Relaxed structures: MgLa

In MgLa, every La atom was replaced by Ca, Sr or Y. Each began in the structure of MgLa, and the atoms and the lattice relaxed within its symmetry.

MgLa (Pm-3m), relaxed in r2SCAN (our DFT code):
{"group": "Pm-3m", "cell": {"a": 3.982}, "sites": [["La", "1b", 0.5, 0.5, 0.5], ["Mg", "1a", 0, 0, 0]]}

MgLa (Pm-3m), relaxed in LDA (VASP):
{"group": "Pm-3m", "cell": {"a": 3.861}, "sites": [["La", "1b", 0.5, 0.5, 0.5], ["Mg", "1a", 0, 0, 0]]}

MgLa (Pm-3m), relaxed in MS-B86bl (VASP):
{"group": "Pm-3m", "cell": {"a": 3.975}, "sites": [["La", "1b", 0.5, 0.5, 0.5], ["Mg", "1a", 0, 0, 0]]}

MgLa (Pm-3m), relaxed in TPSS (VASP):
{"group": "Pm-3m", "cell": {"a": 3.94}, "sites": [["La", "1b", 0.5, 0.5, 0.5], ["Mg", "1a", 0, 0, 0]]}

MgLa (Pm-3m), relaxed in HSE06 (our DFT code):
{"group": "Pm-3m", "cell": {"a": 3.99}, "sites": [["La", "1b", 0.5, 0.5, 0.5], ["Mg", "1a", 0, 0, 0]]}

MgLa (Pm-3m), relaxed in HSE12+SOC (our DFT code):
{"group": "Pm-3m", "cell": {"a": 3.995}, "sites": [["La", "1b", 0.5, 0.5, 0.5], ["Mg", "1a", 0, 0, 0]]}

MgLa (Pm-3m), relaxed in BLYP (SIESTA):
{"group": "Pm-3m", "cell": {"a": 4.018}, "sites": [["La", "1b", 0.5, 0.5, 0.5], ["Mg", "1a", 0, 0, 0]]}

MgCa (Pm-3m), relaxed in r2SCAN (our DFT code):
{"group": "Pm-3m", "cell": {"a": 3.973}, "sites": [["Ca", "1b", 0.5, 0.5, 0.5], ["Mg", "1a", 0, 0, 0]]}

MgCa (Pm-3m), relaxed in LDA (VASP):
{"group": "Pm-3m", "cell": {"a": 3.864}, "sites": [["Ca", "1b", 0.5, 0.5, 0.5], ["Mg", "1a", 0, 0, 0]]}

MgCa (Pm-3m), relaxed in MS-B86bl (VASP):
{"group": "Pm-3m", "cell": {"a": 4.026}, "sites": [["Ca", "1b", 0.5, 0.5, 0.5], ["Mg", "1a", 0, 0, 0]]}

MgCa (Pm-3m), relaxed in TPSS (VASP):
{"group": "Pm-3m", "cell": {"a": 3.962}, "sites": [["Ca", "1b", 0.5, 0.5, 0.5], ["Mg", "1a", 0, 0, 0]]}

MgCa (Pm-3m), relaxed in HSE06 (our DFT code):
{"group": "Pm-3m", "cell": {"a": 3.985}, "sites": [["Ca", "1b", 0.5, 0.5, 0.5], ["Mg", "1a", 0, 0, 0]]}

MgCa (Pm-3m), relaxed in HSE12+SOC (our DFT code):
{"group": "Pm-3m", "cell": {"a": 3.987}, "sites": [["Ca", "1b", 0.5, 0.5, 0.5], ["Mg", "1a", 0, 0, 0]]}

MgCa (Pm-3m), relaxed in BLYP (SIESTA):
{"group": "Pm-3m", "cell": {"a": 3.985}, "sites": [["Ca", "1b", 0.5, 0.5, 0.5], ["Mg", "1a", 0, 0, 0]]}

MgSr (Pm-3m), relaxed in r2SCAN (our DFT code):
{"group": "Pm-3m", "cell": {"a": 4.197}, "sites": [["Mg", "1a", 0, 0, 0], ["Sr", "1b", 0.5, 0.5, 0.5]]}

MgSr (Pm-3m), relaxed in LDA (VASP):
{"group": "Pm-3m", "cell": {"a": 4.062}, "sites": [["Mg", "1a", 0, 0, 0], ["Sr", "1b", 0.5, 0.5, 0.5]]}

MgSr (Pm-3m), relaxed in MS-B86bl (VASP):
{"group": "Pm-3m", "cell": {"a": 4.24}, "sites": [["Mg", "1a", 0, 0, 0], ["Sr", "1b", 0.5, 0.5, 0.5]]}

MgSr (Pm-3m), relaxed in TPSS (VASP):
{"group": "Pm-3m", "cell": {"a": 4.175}, "sites": [["Mg", "1a", 0, 0, 0], ["Sr", "1b", 0.5, 0.5, 0.5]]}

MgSr (Pm-3m), relaxed in HSE06 (our DFT code):
{"group": "Pm-3m", "cell": {"a": 4.215}, "sites": [["Mg", "1a", 0, 0, 0], ["Sr", "1b", 0.5, 0.5, 0.5]]}

MgSr (Pm-3m), relaxed in HSE12+SOC (our DFT code):
{"group": "Pm-3m", "cell": {"a": 4.217}, "sites": [["Mg", "1a", 0, 0, 0], ["Sr", "1b", 0.5, 0.5, 0.5]]}

MgSr (Pm-3m), relaxed in BLYP (SIESTA):
{"group": "Pm-3m", "cell": {"a": 4.234}, "sites": [["Mg", "1a", 0, 0, 0], ["Sr", "1b", 0.5, 0.5, 0.5]]}

MgY (Pm-3m), relaxed in r2SCAN (our DFT code):
{"group": "Pm-3m", "cell": {"a": 3.815}, "sites": [["Mg", "1a", 0, 0, 0], ["Y", "1b", 0.5, 0.5, 0.5]]}

MgY (Pm-3m), relaxed in LDA (VASP):
{"group": "Pm-3m", "cell": {"a": 3.707}, "sites": [["Mg", "1a", 0, 0, 0], ["Y", "1b", 0.5, 0.5, 0.5]]}

MgY (Pm-3m), relaxed in MS-B86bl (VASP):
{"group": "Pm-3m", "cell": {"a": 3.83}, "sites": [["Mg", "1a", 0, 0, 0], ["Y", "1b", 0.5, 0.5, 0.5]]}

MgY (Pm-3m), relaxed in TPSS (VASP):
{"group": "Pm-3m", "cell": {"a": 3.788}, "sites": [["Mg", "1a", 0, 0, 0], ["Y", "1b", 0.5, 0.5, 0.5]]}

MgY (Pm-3m), relaxed in HSE06 (our DFT code):
{"group": "Pm-3m", "cell": {"a": 3.813}, "sites": [["Mg", "1a", 0, 0, 0], ["Y", "1b", 0.5, 0.5, 0.5]]}

MgY (Pm-3m), relaxed in HSE12+SOC (our DFT code):
{"group": "Pm-3m", "cell": {"a": 3.814}, "sites": [["Mg", "1a", 0, 0, 0], ["Y", "1b", 0.5, 0.5, 0.5]]}

MgY (Pm-3m), relaxed in BLYP (SIESTA):
{"group": "Pm-3m", "cell": {"a": 3.826}, "sites": [["Mg", "1a", 0, 0, 0], ["Y", "1b", 0.5, 0.5, 0.5]]}

MgY (Pm-3m), held on the lattice of MgLa, relaxed in r2SCAN (our DFT code):
{"group": "Pm-3m", "cell": {"a": 3.982}, "sites": [["Mg", "1a", 0, 0, 0], ["Y", "1b", 0.5, 0.5, 0.5]]}

MgY (Pm-3m), held on the lattice of MgLa, relaxed in PBEsol (Quantum ESPRESSO):
{"group": "Pm-3m", "cell": {"a": 3.91}, "sites": [["Mg", "1a", 0, 0, 0], ["Y", "1b", 0.5, 0.5, 0.5]]}

MgY (Pm-3m), held on the lattice of MgLa, relaxed in LDA (VASP):
{"group": "Pm-3m", "cell": {"a": 3.861}, "sites": [["Mg", "1a", 0, 0, 0], ["Y", "1b", 0.5, 0.5, 0.5]]}

MgY (Pm-3m), held on the lattice of MgLa, relaxed in MS-B86bl (VASP):
{"group": "Pm-3m", "cell": {"a": 3.975}, "sites": [["Mg", "1a", 0, 0, 0], ["Y", "1b", 0.5, 0.5, 0.5]]}

MgY (Pm-3m), held on the lattice of MgLa, relaxed in TPSS (VASP):
{"group": "Pm-3m", "cell": {"a": 3.94}, "sites": [["Mg", "1a", 0, 0, 0], ["Y", "1b", 0.5, 0.5, 0.5]]}

MgY (Pm-3m), held on the lattice of MgLa, relaxed in HSE06 (our DFT code):
{"group": "Pm-3m", "cell": {"a": 3.99}, "sites": [["Mg", "1a", 0, 0, 0], ["Y", "1b", 0.5, 0.5, 0.5]]}

MgY (Pm-3m), held on the lattice of MgLa, relaxed in HSE12+SOC (our DFT code):
{"group": "Pm-3m", "cell": {"a": 3.995}, "sites": [["Mg", "1a", 0, 0, 0], ["Y", "1b", 0.5, 0.5, 0.5]]}

MgY (Pm-3m), held on the lattice of MgLa, relaxed in BLYP (SIESTA):
{"group": "Pm-3m", "cell": {"a": 4.018}, "sites": [["Mg", "1a", 0, 0, 0], ["Y", "1b", 0.5, 0.5, 0.5]]}
